Relaxed structures: In2PAs

Biaxial strain was applied to In2PAs in the (001) plane. Positive strain is tensile. Indices refer to the conventional cell of the ordered crystal (Pm). On the cubic axes of the simpler crystal in which P and As aren't told apart, (001) is of the type {111}. The atoms and the rest of the lattice relaxed, so that the only stress is the imposed one.

In2PAs (Pm), relaxed in PBE (GPAW):
{"group": "Pm", "cell": {"a": 7.42, "b": 4.284, "c": 10.502, "beta": 90.01}, "sites": [["As", "1a", 0.9978, 0, 0.2461], ["As", "1b", 0.1662, 0.5, 0.5857], ["As", "1b", 0.5021, 0.5, 0.2494], ["In", "1a", 0.3397, 0, 0.6711], ["In", "1a", 0.6666, 0, 0.3408], ["In", "1a", 0.9991, 0, 0.9918], ["In", "1b", 0.1668, 0.5, 0.3329], ["In", "1b", 0.501, 0.5, 0.9955], ["In", "1b", 0.8271, 0.5, 0.6686], ["P", "1a", 0.3345, 0, 0.917], ["P", "1a", 0.667, 0, 0.5869], ["P", "1b", 0.8321, 0.5, 0.9142]]}

In2PAs (Pm), -0.5% biaxial strain in the (001) plane, relaxed in PBEsol (VASP):
{"group": "Pm", "cell": {"a": 7.291, "b": 4.209, "c": 10.399, "beta": 90.02}, "sites": [["As", "1a", 0.9975, 0, 0.2454], ["As", "1b", 0.1664, 0.5, 0.5852], ["As", "1b", 0.5021, 0.5, 0.249], ["In", "1a", 0.3397, 0, 0.6716], ["In", "1a", 0.6666, 0, 0.3413], ["In", "1a", 0.999, 0, 0.9921], ["In", "1b", 0.1666, 0.5, 0.3331], ["In", "1b", 0.501, 0.5, 0.9961], ["In", "1b", 0.8275, 0.5, 0.6689], ["P", "1a", 0.3345, 0, 0.9169], ["P", "1a", 0.6672, 0, 0.5866], ["P", "1b", 0.832, 0.5, 0.9138]]}

In2PAs (Pm), +0.5% biaxial strain in the (001) plane, relaxed in PBEsol (VASP):
{"group": "Pm", "cell": {"a": 7.364, "b": 4.252, "c": 10.339, "beta": 90.02}, "sites": [["As", "1a", 0.9979, 0, 0.2464], ["As", "1b", 0.1663, 0.5, 0.5863], ["As", "1b", 0.502, 0.5, 0.2499], ["In", "1a", 0.3398, 0, 0.6705], ["In", "1a", 0.6668, 0, 0.3402], ["In", "1a", 0.999, 0, 0.9913], ["In", "1b", 0.1667, 0.5, 0.3325], ["In", "1b", 0.5008, 0.5, 0.9952], ["In", "1b", 0.8272, 0.5, 0.6681], ["P", "1a", 0.3344, 0, 0.9176], ["P", "1a", 0.6672, 0, 0.5872], ["P", "1b", 0.8319, 0.5, 0.9147]]}

In2PAs (Pm), +1% biaxial strain in the (001) plane, relaxed in PBEsol (VASP):
{"group": "Pm", "cell": {"a": 7.4, "b": 4.273, "c": 10.303, "beta": 90.02}, "sites": [["As", "1a", 0.9981, 0, 0.2471], ["As", "1b", 0.1662, 0.5, 0.5869], ["As", "1b", 0.5019, 0.5, 0.2505], ["In", "1a", 0.3398, 0, 0.6699], ["In", "1a", 0.6668, 0, 0.3394], ["In", "1a", 0.9991, 0, 0.991], ["In", "1b", 0.1667, 0.5, 0.332], ["In", "1b", 0.5007, 0.5, 0.9948], ["In", "1b", 0.8271, 0.5, 0.6676], ["P", "1a", 0.3344, 0, 0.918], ["P", "1a", 0.6671, 0, 0.5876], ["P", "1b", 0.832, 0.5, 0.9152]]}

In2PAs (Pm), +1% biaxial strain in the (001) plane, relaxed in PBE (GPAW):
{"group": "Pm", "cell": {"a": 7.497, "b": 4.328, "c": 10.437, "beta": 90.01}, "sites": [["As", "1a", 0.9981, 0, 0.2472], ["As", "1b", 0.1662, 0.5, 0.5868], ["As", "1b", 0.5018, 0.5, 0.2505], ["In", "1a", 0.3398, 0, 0.67], ["In", "1a", 0.6666, 0, 0.3395], ["In", "1a", 0.9992, 0, 0.9911], ["In", "1b", 0.1667, 0.5, 0.3321], ["In", "1b", 0.5009, 0.5, 0.9947], ["In", "1b", 0.827, 0.5, 0.6678], ["P", "1a", 0.3346, 0, 0.9177], ["P", "1a", 0.667, 0, 0.5876], ["P", "1b", 0.8321, 0.5, 0.915]]}

In2PAs (Pm), +1% biaxial strain in the (001) plane, other dimensions held, relaxed in PBEsol (VASP):
{"group": "Pm", "cell": {"a": 7.4, "b": 4.273, "c": 10.37, "beta": 90.02}, "sites": [["As", "1a", 0.998, 0, 0.2467], ["As", "1b", 0.1663, 0.5, 0.5864], ["As", "1b", 0.502, 0.5, 0.25], ["In", "1a", 0.3398, 0, 0.6704], ["In", "1a", 0.6667, 0, 0.34], ["In", "1a", 0.999, 0, 0.9913], ["In", "1b", 0.1668, 0.5, 0.3324], ["In", "1b", 0.5008, 0.5, 0.9951], ["In", "1b", 0.8272, 0.5, 0.668], ["P", "1a", 0.3344, 0, 0.9176], ["P", "1a", 0.6671, 0, 0.5873], ["P", "1b", 0.832, 0.5, 0.9148]]}
